Relaxed structures: Na2GeHfSe4

One point defect at a time was put into Na2GeHfSe4: Hf-on-Na antisite (site 1 of 2); Na vacancy (site 2 of 2); Ge-on-Hf antisite. The perfect cell has 32 atoms. Its lattice was held, and the atoms relaxed.

A neutral Hf-on-Na antisite (site 1 of 2) in Na2GeHfSe4 (P2/m), 32-atom cell, relaxed in r2SCAN (VASP):
{"group": "C2/m", "cell": {"a": 13.903, "b": 15.764, "c": 8.313, "beta": 124.99}, "sites": [["Ge", "2c", 0, 0, 0.5], ["Ge", "2d", 0, 0.5, 0.5], ["Ge", "4h", 0, 0.2652, 0.5], ["Hf", "2a", 0, 0, 0], ["Hf", "8j", 0.2402, 0.1247, 0.4736], ["Na", "2b", 0, 0.5, 0], ["Na", "4g", 0, 0.2525, 0], ["Na", "8j", 0.2462, 0.3728, 0.0041], ["Se", "4i", 0.2435, 0, 0.7041], ["Se", "4i", 0.2467, 0, 0.2537], ["Se", "8j", 0.0059, 0.1158, 0.2481], ["Se", "8j", 0.0185, 0.3748, 0.2859], ["Se", "8j", 0.2447, 0.2465, 0.7179]]}

A neutral Hf-on-Na antisite (site 1 of 2) in Na2GeHfSe4 (P2/m), 32-atom cell, relaxed in PBEsol (GPAW):
{"group": "C2/m", "cell": {"a": 13.81, "b": 15.608, "c": 8.289, "beta": 124.96}, "sites": [["Ge", "2c", 0, 0, 0.5], ["Ge", "2d", 0, 0.5, 0.5], ["Ge", "4h", 0, 0.2614, 0.5], ["Hf", "2a", 0, 0, 0], ["Hf", "8j", 0.2404, 0.1245, 0.4732], ["Na", "2b", 0, 0.5, 0], ["Na", "4g", 0, 0.2515, 0], ["Na", "8j", 0.2448, 0.3729, 0.0022], ["Se", "4i", 0.242, 0, 0.7022], ["Se", "4i", 0.2474, 0, 0.2526], ["Se", "8j", 0.0048, 0.1158, 0.2502], ["Se", "8j", 0.0193, 0.3744, 0.2881], ["Se", "8j", 0.2433, 0.2456, 0.7167]]}

A neutral Na vacancy (site 2 of 2) in Na2GeHfSe4 (P2/m), 32-atom cell, relaxed in r2SCAN (VASP):
{"group": "C2/m", "cell": {"a": 13.903, "b": 15.764, "c": 8.313, "beta": 124.99}, "sites": [["Ge", "8j", 0.2494, 0.3763, 0.4952], ["Hf", "2c", 0, 0, 0.5], ["Hf", "2d", 0, 0.5, 0.5], ["Hf", "4h", 0, 0.2523, 0.5], ["Na", "2a", 0, 0, 0], ["Na", "4g", 0, 0.2547, 0], ["Na", "8j", 0.2462, 0.3767, 0], ["Se", "4i", 0.2319, 0, 0.7139], ["Se", "4i", 0.233, 0.5, 0.7189], ["Se", "8j", 0.0069, 0.1252, 0.2828], ["Se", "8j", 0.0094, 0.3752, 0.2866], ["Se", "8j", 0.2329, 0.2496, 0.7195]]}

A neutral Na vacancy (site 2 of 2) in Na2GeHfSe4 (P2/m), 32-atom cell, relaxed in PBEsol (GPAW):
{"group": "C2/m", "cell": {"a": 13.81, "b": 15.608, "c": 8.289, "beta": 124.96}, "sites": [["Ge", "8j", 0.2498, 0.3762, 0.4966], ["Hf", "2c", 0, 0, 0.5], ["Hf", "2d", 0, 0.5, 0.5], ["Hf", "4h", 0, 0.2527, 0.5], ["Na", "2a", 0, 0, 0], ["Na", "4g", 0, 0.2549, 0], ["Na", "8j", 0.2464, 0.3766, 0.0003], ["Se", "4i", 0.2327, 0, 0.7131], ["Se", "4i", 0.234, 0.5, 0.7174], ["Se", "8j", 0.0085, 0.1255, 0.2843], ["Se", "8j", 0.011, 0.3758, 0.2872], ["Se", "8j", 0.2336, 0.25, 0.7178]]}

A neutral Ge-on-Hf antisite in Na2GeHfSe4 (P2/m), 32-atom cell, relaxed in r2SCAN (VASP):
{"group": "C2/m", "cell": {"a": 13.903, "b": 15.764, "c": 8.313, "beta": 124.99}, "sites": [["Ge", "2c", 0, 0, 0.5], ["Ge", "8j", 0.2464, 0.1226, 0.5113], ["Hf", "2d", 0, 0.5, 0.5], ["Hf", "4h", 0, 0.2477, 0.5], ["Na", "2a", 0, 0, 0], ["Na", "2b", 0, 0.5, 0], ["Na", "4g", 0, 0.2542, 0], ["Na", "8j", 0.2485, 0.1246, 0.0006], ["Se", "4i", 0.2334, 0.5, 0.7142], ["Se", "4i", 0.246, 0, 0.7299], ["Se", "8j", 0.0075, 0.3763, 0.2849], ["Se", "8j", 0.0094, 0.131, 0.281], ["Se", "8j", 0.2334, 0.2483, 0.7191]]}

A neutral Ge-on-Hf antisite in Na2GeHfSe4 (P2/m), 32-atom cell, relaxed in PBEsol (GPAW):
{"group": "C2/m", "cell": {"a": 13.81, "b": 15.608, "c": 8.289, "beta": 124.96}, "sites": [["Ge", "2c", 0, 0, 0.5], ["Ge", "8j", 0.2474, 0.1228, 0.5094], ["Hf", "2d", 0, 0.5, 0.5], ["Hf", "4h", 0, 0.2483, 0.5], ["Na", "2a", 0, 0, 0], ["Na", "2b", 0, 0.5, 0], ["Na", "4g", 0, 0.2527, 0], ["Na", "8j", 0.2492, 0.1247, 0.0001], ["Se", "4i", 0.2339, 0.5, 0.7118], ["Se", "4i", 0.2447, 0, 0.7291], ["Se", "8j", 0.0097, 0.3764, 0.2862], ["Se", "8j", 0.0099, 0.13, 0.2835], ["Se", "8j", 0.2343, 0.2502, 0.7163]]}
